Relaxed structures: Y4AsSe3

In Y4AsSe3, one Y atom in 16 (next to 2 As and 4 Se) was replaced by Zr, La or Bi. All runs used one cell of 32 atoms, in which the atoms and the lattice relaxed.

Y4AsSe3 (I4/mmm), relaxed in r2SCAN (VASP):
{"group": "I4/mmm", "cell": {"a": 5.767, "c": 11.588}, "sites": [["As", "2a", 0, 0, 0], ["Se", "2b", 0, 0, 0.5], ["Se", "4d", 0, 0.5, 0.25], ["Y", "4c", 0, 0.5, 0], ["Y", "4e", 0, 0, 0.242]]}

Y4AsSe3 (I4/mmm), relaxed in PBEsol (VASP):
{"group": "I4/mmm", "cell": {"a": 5.7, "c": 11.439}, "sites": [["As", "2a", 0, 0, 0], ["Se", "2b", 0, 0, 0.5], ["Se", "4d", 0, 0.5, 0.25], ["Y", "4c", 0, 0.5, 0], ["Y", "4e", 0, 0, 0.244]]}

Zr substituting for Y (next to 2 As and 4 Se) in Y4AsSe3 (I4/mmm), 1 in 16, relaxed in r2SCAN (VASP):
{"group": "Fmmm", "cell": {"a": 11.491, "b": 11.513, "c": 23.074}, "sites": [["As", "8c", 0, 0.25, 0.25], ["As", "8g", 0.247, 0, 0.5], ["Se", "8d", 0.25, 0, 0.25], ["Se", "8h", 0, 0.2471, 0.5], ["Se", "8i", 0, 0, 0.1258], ["Se", "8i", 0, 0, 0.3774], ["Se", "16j", 0.25, 0.25, 0.1248], ["Y", "4a", 0, 0, 0], ["Y", "8e", 0.25, 0.25, 0], ["Y", "8f", 0.25, 0.25, 0.25], ["Y", "8i", 0, 0, 0.2519], ["Y", "16m", 0, 0.2473, 0.3721], ["Y", "16n", 0.2467, 0, 0.3794], ["Zr", "4b", 0, 0, 0.5]]}

Zr substituting for Y (next to 2 As and 4 Se) in Y4AsSe3 (I4/mmm), 1 in 16, relaxed in PBEsol (VASP):
{"group": "Fmmm", "cell": {"a": 11.355, "b": 11.371, "c": 22.789}, "sites": [["As", "8c", 0, 0.25, 0.25], ["As", "8g", 0.2465, 0, 0.5], ["Se", "8d", 0.25, 0, 0.25], ["Se", "8h", 0, 0.2465, 0.5], ["Se", "8i", 0, 0, 0.1259], ["Se", "8i", 0, 0, 0.3777], ["Se", "16j", 0.25, 0.25, 0.1248], ["Y", "4a", 0, 0, 0], ["Y", "8e", 0.25, 0.25, 0], ["Y", "8f", 0.25, 0.25, 0.25], ["Y", "8i", 0, 0, 0.2519], ["Y", "16m", 0, 0.248, 0.3729], ["Y", "16n", 0.2476, 0, 0.3782], ["Zr", "4b", 0, 0, 0.5]]}

La substituting for Y (next to 2 As and 4 Se) in Y4AsSe3 (I4/mmm), 1 in 16, relaxed in r2SCAN (VASP):
{"group": "Fmmm", "cell": {"a": 11.58, "b": 11.591, "c": 23.262}, "sites": [["As", "8d", 0.25, 0, 0.25], ["As", "8h", 0, 0.2444, 0], ["La", "4b", 0, 0, 0.5], ["Se", "8c", 0, 0.25, 0.25], ["Se", "8g", 0.2441, 0, 0], ["Se", "8i", 0, 0, 0.1248], ["Se", "8i", 0, 0, 0.3711], ["Se", "16j", 0.25, 0.25, 0.1251], ["Y", "4a", 0, 0, 0], ["Y", "8e", 0.25, 0.25, 0], ["Y", "8f", 0.25, 0.25, 0.25], ["Y", "8i", 0, 0, 0.2488], ["Y", "16m", 0, 0.25, 0.1209], ["Y", "16n", 0.2494, 0, 0.3709]]}

La substituting for Y (next to 2 As and 4 Se) in Y4AsSe3 (I4/mmm), 1 in 16, relaxed in PBEsol (VASP):
{"group": "Fmmm", "cell": {"a": 11.443, "b": 11.454, "c": 22.961}, "sites": [["As", "8d", 0.25, 0, 0.25], ["As", "8h", 0, 0.2447, 0], ["La", "4b", 0, 0, 0.5], ["Se", "8c", 0, 0.25, 0.25], ["Se", "8g", 0.2444, 0, 0], ["Se", "8i", 0, 0, 0.1246], ["Se", "8i", 0, 0, 0.3713], ["Se", "16j", 0.25, 0.25, 0.1251], ["Y", "4a", 0, 0, 0], ["Y", "8e", 0.25, 0.25, 0], ["Y", "8f", 0.25, 0.25, 0.25], ["Y", "8i", 0, 0, 0.2486], ["Y", "16m", 0, 0.2497, 0.122], ["Y", "16n", 0.2497, 0, 0.3719]]}

Bi substituting for Y (next to 2 As and 4 Se) in Y4AsSe3 (I4/mmm), 1 in 16, relaxed in r2SCAN (VASP):
32
Lattice="5.8131 -5.8523 0 -5.8018 -5.8411 0 0.0057 -5.8467 -11.6862" pbc="T T T"
Y 0.012 -11.876 -8.98
Y 0.002 -5.868 -8.86
Se -2.892 -11.741 -8.771
Se 2.906 -11.745 -8.768
Se -0.006 -8.805 -8.796
Y -2.951 -8.811 -8.682
Y 2.927 -8.819 -8.671
Se -0.01 -14.764 -8.523
Se -0.004 -11.772 -5.889
As -2.911 -8.838 -5.851
Y -0.008 -8.847 -5.945
As 2.896 -8.844 -5.84
Y -2.913 -5.915 -5.842
Se -0.009 -5.925 -5.802
Y 2.895 -5.921 -5.849
Y -0.014 -3 -5.746
Se -0.016 -8.918 -3.168
Y -2.88 -8.814 -3.02
Y 2.857 -8.817 -3.009
Se -2.898 -5.895 -2.92
Se 2.901 -5.899 -2.923
Se -0.011 -2.958 -2.895
Y 0.008 -11.715 -2.831
Y 0.006 -6.03 -2.711
As 0 -11.497 -0.002
Bi 0.139 -7.87 -0.002
Y -2.844 -5.914 -0.002
Y 2.8 -5.905 -0.002
As -0.064 -5.28 -0.002
Se -2.71 -3.014 -0.002
Se 2.8 -2.998 -0.002
Y 0.038 -2.609 -0.002
